Relaxed structures: Pb8SSe7

A uniaxial stress strained Pb8SSe7 along [100]. Positive strain is tensile. The atoms and the rest of the lattice relaxed, so that the only stress is the imposed one.

Pb8SSe7 (Amm2), -1% uniaxial strain along [100], relaxed in rev-vdW-DF2 (Quantum ESPRESSO):
{"group": "Amm2", "cell": {"a": 12.201, "b": 8.685, "c": 8.689}, "sites": [["Pb", "4c", 0.2495, 0, 0.7499], ["Pb", "4c", 0.2556, 0, 0.2492], ["Pb", "4d", 0, 0.2495, 0.4993], ["Pb", "4e", 0.5, 0.2459, 0.4954], ["S", "2b", 0.5, 0, 0.2564], ["Se", "2a", 0, 0, 0.2508], ["Se", "2a", 0, 0, 0.7508], ["Se", "2b", 0.5, 0, 0.7512], ["Se", "8f", 0.2506, 0.2499, 0.5008]]}

Pb8SSe7 (Amm2), +1% uniaxial strain along [100], relaxed in rev-vdW-DF2 (Quantum ESPRESSO):
{"group": "Amm2", "cell": {"a": 12.448, "b": 8.674, "c": 8.678}, "sites": [["Pb", "4c", 0.2495, 0, 0.7499], ["Pb", "4c", 0.2558, 0, 0.2494], ["Pb", "4d", 0, 0.2495, 0.4994], ["Pb", "4e", 0.5, 0.2455, 0.495], ["S", "2b", 0.5, 0, 0.2572], ["Se", "2a", 0, 0, 0.2507], ["Se", "2a", 0, 0, 0.7506], ["Se", "2b", 0.5, 0, 0.7513], ["Se", "8f", 0.2507, 0.2499, 0.5007]]}

Pb8SSe7 (Amm2), +2% uniaxial strain along [100], relaxed in rev-vdW-DF2 (Quantum ESPRESSO):
{"group": "Amm2", "cell": {"a": 12.571, "b": 8.668, "c": 8.672}, "sites": [["Pb", "4c", 0.2494, 0, 0.7499], ["Pb", "4c", 0.2559, 0, 0.2495], ["Pb", "4d", 0, 0.2495, 0.4994], ["Pb", "4e", 0.5, 0.2453, 0.4947], ["S", "2b", 0.5, 0, 0.2577], ["Se", "2a", 0, 0, 0.2507], ["Se", "2a", 0, 0, 0.7506], ["Se", "2b", 0.5, 0, 0.7514], ["Se", "8f", 0.2507, 0.2499, 0.5007]]}

Pb8SSe7 (Amm2), +2% uniaxial strain along [100], other dimensions held, relaxed in rev-vdW-DF2 (Quantum ESPRESSO):
{"group": "Amm2", "cell": {"a": 12.571, "b": 8.679, "c": 8.684}, "sites": [["Pb", "4c", 0.2494, 0, 0.7499], ["Pb", "4c", 0.2558, 0, 0.2494], ["Pb", "4d", 0, 0.2494, 0.4992], ["Pb", "4e", 0.5, 0.2445, 0.4939], ["S", "2b", 0.5, 0, 0.2589], ["Se", "2a", 0, 0, 0.2509], ["Se", "2a", 0, 0, 0.7508], ["Se", "2b", 0.5, 0, 0.7516], ["Se", "8f", 0.2507, 0.2498, 0.5008]]}
